Relaxed structures: ScHfIrCu

In ScHfIrCu, one Hf atom in 8 was replaced by Ti or Mo. All runs used one cell of 32 atoms, in which the atoms and the lattice relaxed.

ScHfIrCu (F-43m), relaxed in BEEF-vdW (VASP):
{"group": "F-43m", "cell": {"a": 6.517}, "sites": [["Cu", "4c", 0.25, 0.25, 0.25], ["Hf", "4b", 0, 0, 0.5], ["Ir", "4d", 0.25, 0.25, 0.75], ["Sc", "4a", 0, 0, 0]]}

ScHfIrCu (F-43m), relaxed in r2SCAN+SOC (our DFT code):
{"group": "F-43m", "cell": {"a": 6.469}, "sites": [["Cu", "4c", 0.25, 0.25, 0.25], ["Hf", "4b", 0, 0, 0.5], ["Ir", "4d", 0.25, 0.25, 0.75], ["Sc", "4a", 0, 0, 0]]}

ScHfIrCu (F-43m), relaxed in HSEsol (our DFT code):
{"group": "F-43m", "cell": {"a": 6.433}, "sites": [["Cu", "4c", 0.25, 0.25, 0.25], ["Hf", "4b", 0, 0, 0.5], ["Ir", "4d", 0.25, 0.25, 0.75], ["Sc", "4a", 0, 0, 0]]}

ScHfIrCu (F-43m), relaxed in HSE06 (our DFT code):
{"group": "F-43m", "cell": {"a": 6.488}, "sites": [["Cu", "4c", 0.25, 0.25, 0.25], ["Hf", "4b", 0, 0, 0.5], ["Ir", "4d", 0.25, 0.25, 0.75], ["Sc", "4a", 0, 0, 0]]}

Ti substituting for Hf in ScHfIrCu (F-43m), 1 in 8, relaxed in r2SCAN (our DFT code):
{"group": "F-43m", "cell": {"a": 12.903}, "sites": [["Cu", "16e", 0.1255, 0.1255, 0.3745], ["Cu", "16e", 0.1288, 0.1288, 0.8712], ["Hf", "4c", 0.25, 0.25, 0.25], ["Hf", "24f", 0, 0, 0.2499], ["Ir", "16e", 0.125, 0.125, 0.125], ["Ir", "16e", 0.1268, 0.1268, 0.6268], ["Sc", "4a", 0, 0, 0], ["Sc", "4b", 0, 0, 0.5], ["Sc", "24g", 0.0013, 0.25, 0.75], ["Ti", "4d", 0.25, 0.25, 0.75]]}

Ti substituting for Hf in ScHfIrCu (F-43m), 1 in 8, relaxed in PBEsol (our DFT code):
{"group": "F-43m", "cell": {"a": 12.811}, "sites": [["Cu", "16e", 0.1255, 0.1255, 0.3745], ["Cu", "16e", 0.1287, 0.1287, 0.8713], ["Hf", "4c", 0.25, 0.25, 0.25], ["Hf", "24f", 0, 0, 0.25], ["Ir", "16e", 0.125, 0.125, 0.125], ["Ir", "16e", 0.127, 0.127, 0.627], ["Sc", "4a", 0, 0, 0], ["Sc", "4b", 0, 0, 0.5], ["Sc", "24g", 0.0012, 0.25, 0.75], ["Ti", "4d", 0.25, 0.25, 0.75]]}

Ti substituting for Hf in ScHfIrCu (F-43m), 1 in 8, relaxed in BEEF-vdW (VASP):
{"group": "F-43m", "cell": {"a": 12.994}, "sites": [["Cu", "16e", 0.1255, 0.1255, 0.3745], ["Cu", "16e", 0.1281, 0.1281, 0.8719], ["Hf", "4c", 0.25, 0.25, 0.25], ["Hf", "24f", 0, 0, 0.25], ["Ir", "16e", 0.125, 0.125, 0.125], ["Ir", "16e", 0.1266, 0.1266, 0.6266], ["Sc", "4a", 0, 0, 0], ["Sc", "4b", 0, 0, 0.5], ["Sc", "24g", 0.0014, 0.25, 0.75], ["Ti", "4d", 0.25, 0.25, 0.75]]}

Ti substituting for Hf in ScHfIrCu (F-43m), 1 in 8, relaxed in r2SCAN+SOC (our DFT code):
{"group": "F-43m", "cell": {"a": 12.897}, "sites": [["Cu", "16e", 0.1256, 0.1256, 0.3744], ["Cu", "16e", 0.1288, 0.1288, 0.8712], ["Hf", "4c", 0.25, 0.25, 0.25], ["Hf", "24f", 0, 0, 0.2498], ["Ir", "16e", 0.125, 0.125, 0.125], ["Ir", "16e", 0.1268, 0.1268, 0.6268], ["Sc", "4a", 0, 0, 0], ["Sc", "4b", 0, 0, 0.5], ["Sc", "24g", 0.0012, 0.25, 0.75], ["Ti", "4d", 0.25, 0.25, 0.75]]}

Ti substituting for Hf in ScHfIrCu (F-43m), 1 in 8, relaxed in HSEsol (our DFT code):
{"group": "F-43m", "cell": {"a": 12.822}, "sites": [["Cu", "16e", 0.1254, 0.1254, 0.3746], ["Cu", "16e", 0.1297, 0.1297, 0.8703], ["Hf", "4c", 0.25, 0.25, 0.25], ["Hf", "24f", 0, 0, 0.2496], ["Ir", "16e", 0.125, 0.125, 0.125], ["Ir", "16e", 0.127, 0.127, 0.627], ["Sc", "4a", 0, 0, 0], ["Sc", "4b", 0, 0, 0.5], ["Sc", "24g", 0.0012, 0.25, 0.75], ["Ti", "4d", 0.25, 0.25, 0.75]]}

Ti substituting for Hf in ScHfIrCu (F-43m), 1 in 8, relaxed in HSE06 (our DFT code):
{"group": "F-43m", "cell": {"a": 12.933}, "sites": [["Cu", "16e", 0.1255, 0.1255, 0.3745], ["Cu", "16e", 0.1295, 0.1295, 0.8705], ["Hf", "4c", 0.25, 0.25, 0.25], ["Hf", "24f", 0, 0, 0.2497], ["Ir", "16e", 0.125, 0.125, 0.125], ["Ir", "16e", 0.127, 0.127, 0.627], ["Sc", "4a", 0, 0, 0], ["Sc", "4b", 0, 0, 0.5], ["Sc", "24g", 0.0013, 0.25, 0.75], ["Ti", "4d", 0.25, 0.25, 0.75]]}

Mo substituting for Hf in ScHfIrCu (F-43m), 1 in 8, relaxed in r2SCAN (our DFT code):
{"group": "F-43m", "cell": {"a": 12.897}, "sites": [["Cu", "16e", 0.1245, 0.1245, 0.8755], ["Cu", "16e", 0.1272, 0.1272, 0.3728], ["Hf", "4c", 0.25, 0.25, 0.25], ["Hf", "24f", 0, 0, 0.2517], ["Ir", "16e", 0.125, 0.125, 0.125], ["Ir", "16e", 0.129, 0.129, 0.629], ["Mo", "4d", 0.25, 0.25, 0.75], ["Sc", "4a", 0, 0, 0], ["Sc", "4b", 0, 0, 0.5], ["Sc", "24g", 0.0024, 0.25, 0.75]]}

Mo substituting for Hf in ScHfIrCu (F-43m), 1 in 8, relaxed in PBEsol (our DFT code):
{"group": "F-43m", "cell": {"a": 12.808}, "sites": [["Cu", "16e", 0.1254, 0.1254, 0.8746], ["Cu", "16e", 0.1269, 0.1269, 0.3731], ["Hf", "4c", 0.25, 0.25, 0.25], ["Hf", "24f", 0, 0, 0.2517], ["Ir", "16e", 0.125, 0.125, 0.125], ["Ir", "16e", 0.1288, 0.1288, 0.6288], ["Mo", "4d", 0.25, 0.25, 0.75], ["Sc", "4a", 0, 0, 0], ["Sc", "4b", 0, 0, 0.5], ["Sc", "24g", 0.0023, 0.25, 0.75]]}

Mo substituting for Hf in ScHfIrCu (F-43m), 1 in 8, relaxed in BEEF-vdW (VASP):
{"group": "F-43m", "cell": {"a": 12.988}, "sites": [["Cu", "16e", 0.1249, 0.1249, 0.8751], ["Cu", "16e", 0.1268, 0.1268, 0.3732], ["Hf", "4c", 0.25, 0.25, 0.25], ["Hf", "24f", 0, 0, 0.2516], ["Ir", "16e", 0.1251, 0.1251, 0.1251], ["Ir", "16e", 0.1279, 0.1279, 0.6279], ["Mo", "4d", 0.25, 0.25, 0.75], ["Sc", "4a", 0, 0, 0], ["Sc", "4b", 0, 0, 0.5], ["Sc", "24g", 0.0027, 0.25, 0.75]]}

Mo substituting for Hf in ScHfIrCu (F-43m), 1 in 8, relaxed in r2SCAN+SOC (our DFT code):
{"group": "F-43m", "cell": {"a": 12.891}, "sites": [["Cu", "16e", 0.1244, 0.1244, 0.8756], ["Cu", "16e", 0.1273, 0.1273, 0.3727], ["Hf", "4c", 0.25, 0.25, 0.25], ["Hf", "24f", 0, 0, 0.2517], ["Ir", "16e", 0.125, 0.125, 0.125], ["Ir", "16e", 0.129, 0.129, 0.629], ["Mo", "4d", 0.25, 0.25, 0.75], ["Sc", "4a", 0, 0, 0], ["Sc", "4b", 0, 0, 0.5], ["Sc", "24g", 0.0023, 0.25, 0.75]]}

Mo substituting for Hf in ScHfIrCu (F-43m), 1 in 8, relaxed in HSEsol (our DFT code):
{"group": "F-43m", "cell": {"a": 12.813}, "sites": [["Cu", "16e", 0.1248, 0.1248, 0.8752], ["Cu", "16e", 0.1274, 0.1274, 0.3726], ["Hf", "4c", 0.25, 0.25, 0.25], ["Hf", "24f", 0, 0, 0.2514], ["Ir", "16e", 0.1251, 0.1251, 0.1251], ["Ir", "16e", 0.1295, 0.1295, 0.6295], ["Mo", "4d", 0.25, 0.25, 0.75], ["Sc", "4a", 0, 0, 0], ["Sc", "4b", 0, 0, 0.5], ["Sc", "24g", 0.0022, 0.25, 0.75]]}

Mo substituting for Hf in ScHfIrCu (F-43m), 1 in 8, relaxed in HSE06 (our DFT code):
{"group": "F-43m", "cell": {"a": 12.927}, "sites": [["Cu", "16e", 0.1249, 0.1249, 0.8751], ["Cu", "16e", 0.1273, 0.1273, 0.3727], ["Hf", "4c", 0.25, 0.25, 0.25], ["Hf", "24f", 0, 0, 0.2512], ["Ir", "16e", 0.1251, 0.1251, 0.1251], ["Ir", "16e", 0.1299, 0.1299, 0.6299], ["Mo", "4d", 0.25, 0.25, 0.75], ["Sc", "4a", 0, 0, 0], ["Sc", "4b", 0, 0, 0.5], ["Sc", "24g", 0.002, 0.25, 0.75]]}
